Na2LiVO3 (Pnnm)

The starting structure is that of Li3CuO3 (P42/mnm), with Cu replaced by V, and the Li on one of its sites replaced by Na.

Method
VASP relaxed the atoms and the lattice in PBE+U, with PBE PAW potentials (Li_sv, O, Na_pv, V_pv), a 520 eV cutoff, Gaussian smearing of 0.05 eV, U = 3.25 eV on V d and 3×3×5 k-points along the computed cell's own vectors. r2SCAN was run once at that geometry, with no U, from the same starting spins. The spins are collinear and spin–orbit coupling is left out, so no moment has an orbital part. An atom's moment is the part within a sphere round it, so the atoms' moments needn't add up to the cell's. In a test, such moments on V to Ni lay typically 0.2 to 0.4 μB from measured ordered moments. In a test, a search of spin orders like the one below ended with antiparallel spins for three in four known antiferromagnets, and with parallel ones for seven in eight ferromagnets.

Computing times, on virtual CPUs of a shared server
Method | k-points | Work | Runs | Total CPU time
PBE+U (VASP) | 3×3×5 | 1 cell of 28 atoms, relaxed | 20 | 7.8 h
r2SCAN (VASP) | 3×3×5 | 1 cell of 28 atoms, fixed geometry | 1 | 71 min
A total includes any relaxation, mostly from another method's geometry, and further runs for band edges, spin states, other properties or references, whose cells and meshes can differ.

A machine-learned potential finds that the relaxed structure, once disturbed, distorts and gains about 12 meV per atom or more. The PBE+U formation energy is against the pure elements, each relaxed by the same method but with no U on V. It includes the fitted corrections of Wang et al. (2021) that the Materials Project uses: −0.687 eV for each O and −1.700 eV for each V. In a test on known compounds, such values lay typically 0.05 eV per atom from measured enthalpies, and over 0.18 in one case of ten. It doesn't show whether the crystal is stable against other compounds.

Results
Net spin moment of the 28-atom cell: PBE+U gives 0.00 μB, r2SCAN gives 0.00 μB
Formation energy: PBE+U gives −1.948 eV/atom
Volume: PBE+U gives 13.53 Å³ per atom

In PBE+U the state given has antiparallel spins that cancel, and a gap at the computed k-points. Its spins started with sizes of 3 μB on V. The crystal was first relaxed from a start with parallel spins, and two other patterns of signs were then tried at that geometry. The lower lay 22 meV per atom of V below the first state, so it was relaxed in its turn and is the one given. The first had parallel spins, with a net moment of 8.00 μB for this cell. An order that wasn't tried may lie lower. The relaxation kept the symmetry of the atoms and their starting spins. Any distortions of under 0.02 Å were then averaged out. The crystal started in the space group P42/mnm and ended in Pnnm. That change may belong to this one state at 0 K, and need not be seen in a sample.

Structure
The crystal is orthorhombic (Pnnm). Its 28-atom cell in extended XYZ format, in Å:
28
Lattice="9.2202 0 0 0 9.1756 0 0 0 4.4791" pbc="T T T"
Li 2.999 6.195 2.24
Li 7.609 7.568 0
Li 6.221 2.98 2.24
Li 1.611 1.608 0
O 5.592 3.694 0
O 8.238 8.282 2.24
O 3.628 5.481 0
O 0.982 0.893 2.24
O 3.513 1.725 0
O 6.129 1.084 2.24
O 3.092 8.092 2.24
O 5.707 7.45 0
O 1.097 6.313 2.24
O 8.123 2.863 2.24
O 1.518 3.504 0
O 7.702 5.672 0
Na 1.04 5.697 0
Na 1.091 3.36 2.24
Na 8.129 5.816 2.24
Na 8.18 3.479 0
Na 3.57 1.109 2.24
Na 5.65 8.067 2.24
Na 5.701 1.228 0
Na 3.519 7.948 0
V 5.759 5.594 0
V 1.149 8.169 2.24
V 8.071 1.006 2.24
V 3.461 3.581 0

Spin moments in μB, in the same order of atoms:
PBE+U: 0.00 0.00 0.00 0.00 −0.05 0.05 0.05 −0.05 0.07 −0.01 0.01 −0.07 −0.07 0.07 −0.01 0.01 0.00 0.00 0.00 0.00 0.00 0.00 0.00 0.00 1.74 1.74 −1.74 −1.74
r2SCAN: 0.00 0.00 0.00 0.00 −0.06 0.06 0.06 −0.06 0.07 −0.02 0.02 −0.07 −0.07 0.07 −0.02 0.02 0.00 0.00 0.00 0.00 0.00 0.00 0.00 0.00 1.66 1.66 −1.66 −1.66